Relaxed structures: Cd3ZnSSe3

One point defect at a time was put into Cd3ZnSSe3: Se vacancy (site 1 of 3); S-on-Se antisite (site 3 of 3); Zn-on-Cd antisite (site 3 of 3). The perfect cell has 32 atoms. Its lattice was held, and the atoms relaxed.

Cd3ZnSSe3 (Pm), relaxed in HSE06:
{"group": "Pm", "cell": {"a": 6.902, "b": 4.192, "c": 7.335, "beta": 90.3}, "sites": [["Cd", "1a", 0.5184, 0, 0.6746], ["Cd", "1a", 0.9939, 0, 0.3436], ["Cd", "1b", 0.4962, 0.5, 0.1596], ["S", "1a", 0.8888, 0, 0.6824], ["Se", "1a", 0.3776, 0, 0.3407], ["Se", "1b", 0.3544, 0.5, 0.8275], ["Se", "1b", 0.8797, 0.5, 0.1472], ["Zn", "1b", 0.9944, 0.5, 0.8246]]}

Cd3ZnSSe3 (Pm), relaxed in r2SCAN+D3(BJ):
{"group": "Pm", "cell": {"a": 6.858, "b": 4.144, "c": 7.281, "beta": 90.4}, "sites": [["Cd", "1a", 0.5205, 0, 0.676], ["Cd", "1a", 0.9935, 0, 0.3442], ["Cd", "1b", 0.4964, 0.5, 0.1587], ["S", "1a", 0.8902, 0, 0.6835], ["Se", "1a", 0.3774, 0, 0.3421], ["Se", "1b", 0.3516, 0.5, 0.8271], ["Se", "1b", 0.8798, 0.5, 0.1446], ["Zn", "1b", 0.9941, 0.5, 0.8238]]}

A neutral Se vacancy (site 1 of 3) in Cd3ZnSSe3 (Pm), 32-atom cell, relaxed in HSE06:
31
Lattice="-6.8826 0 7.317 6.9214 0 7.3535 6.902 8.3837 0.0182" pbc="T T T"
Se 2.505 2.253 1.289
Cd 3.577 4.7 2.088
S 6.199 8.359 2.33
Se 2.669 4.226 4.635
Se 2.669 8.35 4.635
Cd 0.026 0.019 4.802
Cd 0.013 4.217 4.823
Cd 6.928 4.173 4.82
Se 9.572 8.249 5.061
Cd -3.492 2.039 6.102
Cd 3.41 2.153 6.12
Cd 3.379 6.288 6.1
Se -0.811 2.1 6.225
Se 6.091 2.092 6.244
Se 6.065 6.288 6.243
Cd 10.381 6.288 6.81
Se 2.525 1.939 8.624
Zn 0.035 2.131 8.574
Zn 6.937 2.061 8.592
Zn 0.127 6.288 8.631
Se 2.609 6.288 8.628
Zn 6.221 6.288 8.662
Cd 10.498 7.876 9.441
S -0.683 4.217 9.647
S -0.793 0.007 9.676
S 6.109 4.185 9.694
Cd -3.389 0.108 9.849
Cd 3.513 4.084 9.867
Cd 6.935 8.359 12.176
Se 2.689 4.327 12.378
Se 6.174 6.288 13.643

A neutral Se vacancy (site 1 of 3) in Cd3ZnSSe3 (Pm), 32-atom cell, relaxed in PBEsol:
31
Lattice="-6.8169 0 7.2348 6.8572 0 7.2727 6.8371 8.2779 0.0189" pbc="T T T"
Se 2.478 2.235 1.285
Cd 3.542 4.668 2.044
S 6.137 8.253 2.294
Se 2.646 4.172 4.564
Se 2.646 8.245 4.564
Cd 0.028 0.021 4.736
Cd 6.865 4.118 4.755
Cd 0.014 4.162 4.77
Se 9.485 8.127 5.014
Cd -3.465 2.01 6.035
Cd 3.345 6.208 6.036
Cd 3.372 2.129 6.054
Se -0.807 2.07 6.165
Se 6.03 2.069 6.184
Se 6.008 6.208 6.171
Cd 10.273 6.208 6.774
Se 2.498 1.904 8.538
Zn 6.87 2.038 8.505
Zn 0.033 2.101 8.486
Zn 0.129 6.208 8.538
Se 2.583 6.208 8.539
Zn 6.165 6.208 8.567
Cd 10.4 7.749 9.317
S -0.679 4.164 9.529
S -0.772 0.017 9.564
S 6.065 4.122 9.583
Cd -3.34 0.112 9.743
Cd 3.497 4.027 9.761
Cd 6.872 8.255 12.043
Se 2.669 4.289 12.249
Se 6.107 6.208 13.502

A neutral Se vacancy (site 1 of 3) in Cd3ZnSSe3 (Pm), 32-atom cell, relaxed in r2SCAN:
31
Lattice="-6.8663 0 7.2964 6.9134 0 7.3407 6.8899 8.3421 0.0221" pbc="T T T"
Se 2.491 2.245 1.292
Cd 3.557 4.702 2.065
S 6.184 8.318 2.318
Se 2.673 4.206 4.613
Se 2.673 8.307 4.613
Cd 0.03 0.02 4.78
Cd 0.018 4.196 4.814
Cd 6.92 4.151 4.802
Se 9.563 8.2 5.058
Cd -3.483 2.024 6.09
Cd 3.406 2.147 6.112
Cd 3.381 6.257 6.095
Se -0.804 2.087 6.224
Se 6.086 2.084 6.246
Se 6.067 6.257 6.244
Cd 10.349 6.257 6.828
Se 2.515 1.926 8.611
Zn 6.93 2.048 8.58
Zn 0.04 2.123 8.557
Zn 0.131 6.257 8.61
Se 2.597 6.257 8.613
Zn 6.225 6.257 8.648
Cd 10.47 7.812 9.405
S -0.772 0.008 9.646
S -0.682 4.196 9.614
S 6.118 4.163 9.668
Cd -3.368 0.11 9.825
Cd 3.522 4.061 9.848
Cd 6.932 8.317 12.154
Se 2.696 4.313 12.354
Se 6.163 6.257 13.628

A neutral Se vacancy (site 1 of 3) in Cd3ZnSSe3 (Pm), 32-atom cell, relaxed in r2SCAN+D3(BJ):
31
Lattice="-6.8323 0 7.2571 6.883 0 7.3047 6.8576 8.2873 0.0238" pbc="T T T"
Se 2.48 2.231 1.289
Cd 3.525 4.679 2.047
S 6.143 8.264 2.305
Se 2.663 4.181 4.584
Se 2.663 8.25 4.584
Cd 0.031 0.022 4.744
Cd 6.889 4.121 4.768
Cd 0.021 4.17 4.794
Se 9.52 8.143 5.033
Cd -3.464 2.007 6.058
Cd 3.393 2.137 6.082
Cd 3.375 6.215 6.07
Se -0.799 2.071 6.196
Se 6.059 2.073 6.22
Se 6.051 6.215 6.213
Cd 10.281 6.215 6.801
Zn 6.897 2.034 8.543
Zn 0.04 2.11 8.519
Se 2.505 1.913 8.57
Zn 0.128 6.215 8.566
Se 2.585 6.215 8.573
Zn 6.225 6.215 8.605
Cd 10.408 7.752 9.351
S -0.753 0.011 9.598
S 6.104 4.133 9.621
S -0.689 4.167 9.562
Cd -3.337 0.111 9.775
Cd 3.521 4.033 9.798
Cd 6.904 8.261 12.098
Se 2.687 4.288 12.29
Se 6.123 6.215 13.562

A neutral S-on-Se antisite (site 3 of 3) in Cd3ZnSSe3 (Pm), 32-atom cell, relaxed in HSE06:
32
Lattice="-6.8826 0 7.317 6.9214 0 7.3535 6.902 8.3837 0.0182" pbc="T T T"
Se 2.449 2.077 1.251
S -0.789 0 2.344
Cd 3.573 4.176 2.387
S -4.284 0 4.828
Cd -0.015 0 4.818
Cd -0.032 4.18 4.815
Se 2.622 4.197 4.847
Cd 6.87 4.203 4.833
Se 2.63 0 4.854
Cd -3.498 2.034 6.109
Cd 3.404 6.35 6.127
Se -0.84 2.087 6.249
Cd 3.462 2.099 6.184
Cd 10.364 6.285 6.203
Se 6.113 2.086 6.263
Se 6.062 6.296 6.267
Zn -0.018 2.098 8.615
Se 2.47 2.089 8.618
Zn 6.88 2.088 8.646
Zn -0.021 6.296 8.628
Se 2.469 6.307 8.586
Zn 6.884 6.285 8.633
Se 9.372 6.295 8.637
Cd -3.282 0 9.727
S -0.721 0 9.674
S -0.747 4.194 9.66
Cd 3.592 4.207 9.723
S 6.155 4.19 9.679
Cd 3.564 0 9.812
Cd 0.076 0 12.148
Se 2.642 4.186 12.183
Se 6.132 6.298 13.599

A neutral S-on-Se antisite (site 3 of 3) in Cd3ZnSSe3 (Pm), 32-atom cell, relaxed in PBEsol:
32
Lattice="-6.8169 0 7.2348 6.8572 0 7.2727 6.8371 8.2779 0.0189" pbc="T T T"
Se 2.416 2.049 1.239
S -0.775 0 2.311
Cd 3.553 4.122 2.354
S -4.246 0 4.766
Cd -0.017 0 4.761
Se 2.604 0 4.793
Cd -0.035 4.126 4.758
Se 2.595 4.143 4.786
Cd 6.802 4.152 4.777
Cd -3.466 2.006 6.042
Cd 3.433 2.072 6.121
Cd 10.27 6.206 6.14
Cd 3.371 6.271 6.061
Se -0.835 2.061 6.19
Se 6.057 2.059 6.205
Se 6.002 6.217 6.209
Zn -0.02 2.072 8.525
Se 2.438 2.062 8.527
Zn -0.024 6.217 8.54
Se 2.436 6.229 8.493
Zn 6.817 6.206 8.544
Se 9.275 6.215 8.546
Zn 6.813 2.061 8.559
S -0.732 4.141 9.546
Cd -3.234 0 9.612
S -0.704 0 9.56
S 6.106 4.137 9.565
Cd 3.573 4.156 9.608
Cd 3.544 0 9.701
Cd 0.077 0 12.009
Se 2.615 4.135 12.04
Se 6.077 6.219 13.459

A neutral S-on-Se antisite (site 3 of 3) in Cd3ZnSSe3 (Pm), 32-atom cell, relaxed in r2SCAN:
32
Lattice="-6.8663 0 7.2964 6.9134 0 7.3407 6.8899 8.3421 0.0221" pbc="T T T"
Se 2.431 2.065 1.251
S -0.78 0 2.33
Cd 3.576 4.154 2.376
S -4.273 0 4.808
Cd -0.013 0 4.805
Se 2.629 0 4.838
Cd -0.031 4.159 4.802
Se 2.621 4.176 4.831
Cd 6.859 4.183 4.824
Cd -3.488 2.023 6.098
Cd 3.402 6.319 6.12
Se -0.835 2.077 6.249
Cd 3.461 2.089 6.178
Cd 10.351 6.253 6.2
Se 6.107 2.075 6.267
Se 6.055 6.265 6.272
Zn -0.013 2.088 8.597
Se 2.456 2.079 8.602
Zn 6.872 2.078 8.632
Zn -0.018 6.265 8.61
Se 2.454 6.277 8.569
Zn 6.876 6.254 8.62
Se 9.346 6.263 8.624
S -0.707 0 9.644
S -0.733 4.173 9.63
Cd -3.262 0 9.696
Cd 3.6 4.188 9.695
S 6.157 4.169 9.652
Cd 3.572 0 9.786
Cd 0.083 0 12.118
Se 2.645 4.166 12.15
Se 6.131 6.267 13.585

A neutral S-on-Se antisite (site 3 of 3) in Cd3ZnSSe3 (Pm), 32-atom cell, relaxed in r2SCAN+D3(BJ):
32
Lattice="-6.8323 0 7.2571 6.883 0 7.3047 6.8576 8.2873 0.0238" pbc="T T T"
Se 2.416 2.051 1.245
S -0.774 0 2.318
Cd 3.565 4.126 2.361
S -4.253 0 4.778
Cd -0.013 0 4.78
Se 2.616 0 4.811
Cd -0.031 4.131 4.776
Se 2.609 4.148 4.803
Cd 6.827 4.157 4.799
Cd -3.471 2.01 6.066
Cd 3.448 2.075 6.149
Cd 3.387 6.277 6.09
Se -0.831 2.063 6.221
Se 6.081 2.061 6.239
Se 6.026 6.224 6.245
Cd 10.306 6.212 6.173
Se 2.441 6.236 8.526
Zn -0.013 2.075 8.556
Se 2.443 2.065 8.559
Zn 6.841 2.064 8.593
Zn -0.017 6.224 8.569
Zn 6.845 6.213 8.579
Se 9.301 6.222 8.583
Cd -3.238 0 9.643
S -0.699 0 9.595
S -0.725 4.146 9.58
S 6.132 4.141 9.604
Cd 3.59 4.161 9.642
Cd 3.563 0 9.734
Cd 0.085 0 12.053
Se 2.634 4.139 12.084
Se 6.106 6.226 13.52

A neutral Zn-on-Cd antisite (site 3 of 3) in Cd3ZnSSe3 (Pm), 32-atom cell, relaxed in HSE06:
32
Lattice="-6.8826 0 7.317 6.9214 0 7.3535 6.902 8.3837 0.0182" pbc="T T T"
Se 2.458 2.101 1.249
Cd 3.581 4.193 2.394
S -0.71 0 2.475
Se -4.309 0 4.832
Zn -0.013 0 4.814
Se 2.478 0 4.841
Cd -0.03 4.188 4.817
Se 2.628 4.204 4.85
Cd 6.872 4.195 4.836
Cd -3.408 2.078 6.139
Se -0.752 1.989 6.165
Cd 3.404 2.075 6.163
Cd 3.494 6.306 6.158
Cd 10.306 6.309 6.182
Se 6.15 6.395 6.184
Se 6.061 2.098 6.293
Zn -0.014 2.062 8.59
Se 2.476 2.076 8.617
Se 2.477 6.283 8.584
Zn 6.888 6.322 8.608
Se 9.378 6.307 8.635
Zn 6.891 2.095 8.673
Zn -0.011 6.289 8.655
S -0.739 4.167 9.648
Cd -3.345 0 9.737
S -0.777 0 9.669
Cd 3.6 4.191 9.729
S 6.163 4.216 9.666
Cd 3.644 0 9.77
Cd -0.031 0 12.162
Se 2.647 4.18 12.185
Se 6.08 6.285 13.629

A neutral Zn-on-Cd antisite (site 3 of 3) in Cd3ZnSSe3 (Pm), 32-atom cell, relaxed in PBEsol:
32
Lattice="-6.8169 0 7.2348 6.8572 0 7.2727 6.8371 8.2779 0.0189" pbc="T T T"
Se 2.425 2.074 1.237
S -0.693 0 2.45
Cd 3.561 4.14 2.362
Se -4.274 0 4.77
Zn -0.015 0 4.757
Se 2.445 0 4.779
Cd -0.033 4.14 4.761
Cd 6.804 4.138 4.78
Se 2.601 4.153 4.79
Cd -3.369 2.05 6.074
Se -0.74 1.959 6.101
Cd 3.371 2.047 6.098
Cd 3.468 6.228 6.093
Cd 10.208 6.231 6.117
Se 6.097 6.319 6.12
Se 6.002 2.071 6.238
Zn -0.017 2.036 8.497
Se 2.444 2.049 8.525
Se 2.445 6.204 8.49
Zn 6.82 6.241 8.516
Se 9.281 6.229 8.544
Zn 6.824 2.065 8.588
Zn -0.013 6.213 8.569
S -0.723 4.113 9.533
Cd -3.3 0 9.625
S -0.763 0 9.553
Cd 3.581 4.138 9.615
S 6.114 4.165 9.552
Cd 3.626 0 9.657
Cd -0.037 0 12.022
Se 2.621 4.125 12.043
Se 6.022 6.207 13.492

A neutral Zn-on-Cd antisite (site 3 of 3) in Cd3ZnSSe3 (Pm), 32-atom cell, relaxed in r2SCAN:
32
Lattice="-6.8663 0 7.2964 6.9134 0 7.3407 6.8899 8.3421 0.0221" pbc="T T T"
Se 2.44 2.091 1.247
Cd 3.584 4.173 2.383
S -0.696 0 2.477
Se -4.303 0 4.813
Zn -0.008 0 4.804
Se 2.466 0 4.824
Cd -0.028 4.172 4.804
Se 2.627 4.185 4.834
Cd 6.862 4.17 4.826
Cd -3.392 2.065 6.127
Cd 3.498 6.277 6.149
Se -0.741 1.972 6.156
Cd 3.399 2.063 6.155
Cd 10.289 6.28 6.177
Se 6.149 6.37 6.178
Se 6.052 2.087 6.302
Zn -0.011 2.05 8.567
Se 2.462 2.063 8.6
Zn -0.006 6.26 8.643
Se 2.464 6.251 8.565
Zn 6.879 6.292 8.589
Se 9.352 6.279 8.622
Zn 6.884 2.082 8.665
S -0.766 0 9.636
S -0.725 4.143 9.616
S 6.165 4.199 9.638
Cd -3.329 0 9.708
Cd 3.655 0 9.746
Cd 3.607 4.169 9.701
Cd -0.03 0 12.132
Se 2.651 4.157 12.153
Se 6.076 6.255 13.621

A neutral Zn-on-Cd antisite (site 3 of 3) in Cd3ZnSSe3 (Pm), 32-atom cell, relaxed in r2SCAN+D3(BJ):
32
Lattice="-6.8323 0 7.2571 6.883 0 7.3047 6.8576 8.2873 0.0238" pbc="T T T"
Se 2.426 2.077 1.239
Cd 3.573 4.145 2.368
S -0.689 0 2.467
Se -4.285 0 4.783
Zn -0.007 0 4.78
Se 2.454 0 4.795
Cd -0.029 4.148 4.778
Cd 6.829 4.139 4.802
Se 2.615 4.158 4.806
Se -0.734 1.96 6.126
Cd 3.385 2.048 6.125
Cd -3.371 2.051 6.095
Cd 3.486 6.236 6.119
Cd 10.242 6.239 6.149
Se 6.124 6.327 6.15
Se 6.024 2.072 6.277
Zn -0.01 2.037 8.524
Se 2.451 6.21 8.52
Zn 6.847 6.25 8.548
Se 2.449 2.049 8.558
Zn 6.852 2.066 8.627
Zn -0.006 6.221 8.603
Se 9.307 6.238 8.582
S -0.759 0 9.586
S -0.717 4.115 9.566
Cd 3.598 4.142 9.649
S 6.141 4.172 9.59
Cd -3.305 0 9.655
Cd 3.646 0 9.694
Cd -0.03 0 12.068
Se 2.64 4.129 12.087
Se 6.049 6.215 13.558
